ScAg2GaS4 (C2)

ScAg2GaS4 was built from ScAg2GaS4 (I-4) by rearranging the Sc and Ga atoms into a pattern of space group C2.

How was it computed?
Structure relaxed by r2SCAN in the program VASP. Also run on that structure: the hybrid HSE06 (VASP). Relaxed separately: PBEsol (VASP).

Computing times, on virtual CPUs of a shared Intel Xeon server
Method | k-points | One run
r2SCAN (VASP) | 3×3×3 | not given
r2SCAN (GPAW) | 3×3×3 | 31 min on 8 CPUs
PBEsol (VASP) | 3×3×3 | not given
TASK (GPAW) | 3×3×3 | 8.3 min on 8 CPUs
DSH (VASP) | 2×2×2 | not given
HSE06 (VASP) | 2×2×2 | not given
One run is the wall time to compute the 24-atom cell from scratch, at fixed geometry with those k-points, plus any analysis of its bands, orbitals and charges, which differs between methods. One run of DSH (VASP) leaves out the run for its permittivity.

The formation energy's elemental references include the S8 molecule.

Where are the atoms?
Monoclinic, C2 (No. 5), with a = 8.140 Å, b = 10.920 Å, c = 12.963 Å, β = 108.3°
S 4c (0.421, 0.3043, 0.3359), 4c (0.102, 0.3138, 0.6830), 4c (0.277, 0.7944, 0.0142), 4c (0.243, 0.0619, 0.5038), 4c (0.100, 0.0466, 0.1492), 4c (0.070, 0.5438, 0.1680)
Sc 4c (0.161, 0.6788, 0.3273), 2b (0, 0.9298, 1/2)
Ga 2a (0, 0.1723, 0), 4c (0.339, 0.9253, 0.1601)
Ag 4c (0.151, 0.1740, 0.3215), 2a (0, 0.6781, 0), 2b (0, 0.4286, 1/2), 4c (0.337, 0.4238, 0.1591)

What does the calculation predict?
Property | Method and value
Band gap (eV) | r2SCAN gives 1.95, HSE06 gives 2.69, PBEsol gives 1.46
Formation energy (eV/atom) | r2SCAN gives −0.961, PBEsol gives −0.807
Volume per atom (Å³) | r2SCAN gives 22.80, PBEsol gives 22.06
Harmonic-mean electron mass (m_e) | r2SCAN gives 0.358, PBEsol gives 0.321

In r2SCAN the gap is indirect; the valence edge is mainly S p and Ag d.

What is known of its stability?
At 0 K, the machine-learned potential PET-MAD-S 1.6 finds no imaginary vibration at the zone centre. In r2SCAN another ordering, of space group P1, lies 3 meV/atom lower.